Computed properties of Ti2TaVO8 (Cmm2)

The starting structure is that of VO2 (Pnnm), with 1/2 of the V replaced by Ti and 1/4 of the V replaced by Ta in one ordered arrangement.

PBEsol: plane-wave DFT (Quantum ESPRESSO), gave the structure
PBE+U: local-orbital DFT (GPAW; U = 3.25 eV on V 3d), at the PBEsol geometry
r2SCAN: meta-GGA DFT (VASP), at the PBEsol geometry

Computing times, on virtual CPUs of a shared server
Method | k-points | One run
PBEsol (Quantum ESPRESSO) | 8×6×8 | 5.5 min on 16 CPUs
PBE+U (GPAW) | 8×6×8 | not given
r2SCAN (VASP) | 8×6×8 | not given
One run is the wall time to compute the 12-atom cell from scratch, at fixed geometry with those k-points, plus any analysis of its bands, orbitals and charges, which differs between methods.

The density of states is a broadened average over interpolated bands, and can be 20% or more from the value at the Fermi level itself. The spins were started parallel, and another order may lie lower.

data_Ti2TaVO8
_symmetry_space_group_name_H-M 'Cmm2'
_symmetry_Int_Tables_number 35
_cell_length_a 6.511
_cell_length_b 6.549
_cell_length_c 5.931
_cell_angle_alpha 90
_cell_angle_beta 90
_cell_angle_gamma 90
loop_
_atom_site_label
_atom_site_fract_x
_atom_site_fract_y
_atom_site_fract_z
O1 0.3022 0 0.7491
O2 0 0.1975 0.9979
O3 0.3047 0 0.2497
O4 0 0.1969 0.5008
Ti1 0 0 0.7513
Ti2 0 0.5 0.5104
V1 0 0.5 0.9952
Ta1 0 0 0.2481

Property | PBEsol | PBE+U | r2SCAN
Band gap (eV) | 0.00 | 0.77 | 0.00
Formation energy (eV/atom) | −2.909 | n/a | n/a
Spin moment per atom (μB) | 0.17 | 0.17 | 0.17
Volume per atom (Å³) | 10.54 | n/a | n/a
Density of states within 0.4 eV of E_F (states/eV per atom) | 0.37 | n/a | 0.29

It has no band gap in PBEsol, and the states at the Fermi level are mainly V d.